TaWGe2 (Pm)

This crystal was modelled from TaWAl2 (Pm) by replacing Al by Ge.

Method
PBEsol: plane-wave DFT, gave the structure
HSE06: hybrid DFT, relaxed for itself

Computing times, on virtual CPUs of a shared AMD EPYC server
Method | k-points | One run
PBEsol | 13×8×7 | 46 s on 1 CPU
HSE03 | 11×7×6 | 45 s on 4 CPUs
HSE06 | 11×7×6 | 44 s on 4 CPUs
One run is the wall time to compute the 4-atom cell from scratch, at fixed geometry with those k-points, plus any analysis of its bands, orbitals and charges, which differs between methods.

A machine-learned potential finds that this structure, once disturbed, distorts and gains at least 141 meV per atom. The relaxed crystal lies within 0.1 Å of the higher symmetry Amm2. In a test of crystals so near a higher symmetry, about one in twenty had stopped over 1 meV per atom short of its minimum. The plasma energy is the unscreened one, from the bands' slopes on the Fermi surface, which was sampled on a fine grid of its own, and not on the k-mesh. It is not the plasmon's energy, which is shifted by transitions between bands. Among metals that have been measured, Drude fits to optical data mostly come within 10% of such values for simple and noble metals. They are up to about 40% lower for transition metals and their compounds, and lower still for strongly correlated ones. The mean over directions is a root mean square. Spin-orbit coupling can matter with Ta and W: in tests on metals with 5d elements, it lowered the plasma energy by 5% typically and 17% at most. The product ρλ of resistivity and mean free path follows from the Fermi surface alone, which was sampled on a fine grid of its own, and not on the k-mesh. It assumes one mean free path λ for all electrons, and gives neither ρ nor λ by itself. The smaller it is, the less resistivity a thin film's or wire's surfaces add. As a guide to real films it is rough: among metals that have been measured, fits to resistivity against thickness match it for some, and are larger for most, at times tenfold. The mean over directions is a harmonic one. Spin-orbit coupling can matter with Ta and W: in tests on W and Pt, it raised ρλ by 10 to 25%. HSE06 tends to make a metal's bands too wide and its moments too large, so a GGA is often nearer to measurement.

Properties
Property | PBEsol | HSE06
Formation energy (eV/atom) | 0.092 | 0.158
Volume per atom (Å³) | 16.30 | 16.46
Drude plasma energy (mean over directions), in eV | 5.17 | n/a
Resistivity times mean free path, ρλ (mean over directions), in 10⁻¹⁶ Ω m² | 10.9 | n/a

It has no band gap in PBEsol, and the states at the Fermi level are mainly W d and Ta d. It has none in HSE03 or HSE06 either.

Stability
At 0 K, PBEsol finds no imaginary vibration at the zone centre, though the machine-learned potential PET-OMat-S finds almost no stiffness against one strain. In PBEsol it is unstable against its elements.

Structure
The crystal is monoclinic (Pm). Its primitive cell in extended XYZ format, in Å:
4
Lattice="2.7956 0 -0.2183 0 4.7664 0 -1.0289 0 4.9732" pbc="T T T"
Ge 0.252 0 2.434
Ge 1.561 2.383 1.09
Ta -0.961 0 4.828
W 0.348 2.383 3.517